Relaxed structures: Al2O3

One point defect at a time was put into Al2O3: O vacancy (site 1 of 3); O vacancy (site 2 of 3); Al vacancy (5-fold site). The perfect cell has 35 atoms. Its lattice was held, and the atoms relaxed.

A neutral O vacancy (site 2 of 3) in Al2O3 (R3m), 35-atom cell, relaxed in r2SCAN (VASP):
{"group": "R3", "cell": {"a": 7.943, "c": 17.322}, "sites": [["Al", "3a", 0, 0, 0.0842], ["Al", "3a", 0, 0, 0.6229], ["Al", "9b", 0.0444, 0.233, 0.2898], ["Al", "9b", 0.0517, 0.2415, 0.7893], ["Al", "9b", 0.1363, 0.7167, 0.6185], ["Al", "9b", 0.143, 0.7192, 0.1229], ["O", "3a", 0, 0, 0.2476], ["O", "3a", 0, 0, 0.4556], ["O", "9b", 0.0421, 0.2243, 0.1236], ["O", "9b", 0.0473, 0.2367, 0.6779], ["O", "9b", 0.0477, 0.2362, 0.9037], ["O", "9b", 0.1345, 0.7158, 0.0133], ["O", "9b", 0.1452, 0.7177, 0.4593], ["O", "9b", 0.1468, 0.7186, 0.235]]}

A neutral O vacancy (site 2 of 3) in Al2O3 (R3m), 35-atom cell, relaxed in PBEsol (VASP):
{"group": "R3", "cell": {"a": 7.983, "c": 17.319}, "sites": [["Al", "3a", 0, 0, 0.3772], ["Al", "3a", 0, 0, 0.9166], ["Al", "9b", 0.0502, 0.8029, 0.0484], ["Al", "9b", 0.0528, 0.8097, 0.5438], ["Al", "9b", 0.1435, 0.425, 0.8775], ["Al", "9b", 0.1447, 0.4338, 0.377], ["O", "3a", 0, 0, 0.5446], ["O", "3a", 0, 0, 0.7524], ["O", "9b", 0.0492, 0.8008, 0.6534], ["O", "9b", 0.0512, 0.8119, 0.2069], ["O", "9b", 0.0523, 0.8141, 0.4316], ["O", "9b", 0.1439, 0.43, 0.9887], ["O", "9b", 0.1448, 0.4305, 0.7629], ["O", "9b", 0.1516, 0.4429, 0.5427]]}
